Crystal record: Sr4GeSI2 (P2/m)

Sr4GeSI2 was built from Sr4GeTeI2 (P2/m) by replacing Te by S.

Our DFT code relaxed the cell in r2SCAN, with our DFT code's soft PAW datasets, plane waves to 500 eV, Gaussian smearing of 0.02 eV. A copy was also relaxed with the hybrid HSE06 (our DFT code), PBEsol (our DFT code) and the machine-learned potential PET-OMat-S.

Computing times, on virtual CPUs of a shared AMD EPYC server
Method | k-points | One run
r2SCAN (our DFT code) | 4×6×4 | 81 s on 1 CPU
PBEsol (our DFT code) | 4×6×4 | 61 s on 1 CPU
r2SCAN+rVV10 (VASP) | 4×6×4 | not given
TM (VASP) | 4×6×4 | not given
PBE0 (our DFT code) | 2×4×2 | 82 s on 1 CPU
HSE06 (our DFT code) | 2×4×2 | 73 s on 1 CPU
PET-OMat-S | n/a | under 1 s on 1 CPU
One run is the wall time to compute the 8-atom cell from scratch, at fixed geometry with those k-points, plus any analysis of its bands, orbitals and charges, which differs between methods. Semilocal runs correct the energies, forces and stresses of PBE0 (our DFT code) and HSE06 (our DFT code) for a coarse k-mesh, and a single run's time leaves them out.

Spin-orbit coupling is left out of the properties listed below, though the crystal holds I. The formation energy's elemental references include the I2 molecule and the S8 molecule. The HSE06 k-mesh is coarse, which can put its gap about 0.05 eV off.

Property | r2SCAN | HSE06 | PBEsol | PET-OMat-S
Band gap (eV) | 0.34 | 0.65 | 0.00 | n/a
Formation energy (eV/atom) | −1.675 | −1.541 | −1.489 | −1.434
Volume per atom (Å³) | 35.63 | 35.83 | 33.91 | 36.18
Bulk modulus (GPa) | n/a | n/a | 26 | 24
Shear modulus (GPa) | n/a | n/a | 17 | 14
Debye temperature from elasticity (K) | n/a | n/a | 202 | 184
Highest TO phonon at Γ (cm⁻¹) | 194 | n/a | 192 | 181

In r2SCAN the gap is direct; the valence edge is mainly Ge p; the conduction edge is mainly Sr d. PBE0 typically makes a semiconductor's gap 0.5 eV too wide. The hybrid PBE0 in our DFT code disagrees on the band gap, giving 1.29 eV.

At 0 K, r2SCAN finds no imaginary vibration at the zone centre.

The crystal is monoclinic (P2/m). Its primitive cell in POSCAR format:
Sr4GeSI2
1.0
7.8467 0 -0.0383
0 4.6025 0
-2.6292 0 7.9058
Ge Sr S I
1 4 1 2
Direct
0 0 0
0.262 0 0.8045
0.738 0 0.1955
0.2277 0.5 0.1993
0.7723 0.5 0.8007
0.5 0.5 0
0 0.5 0.5
0.5 0 0.5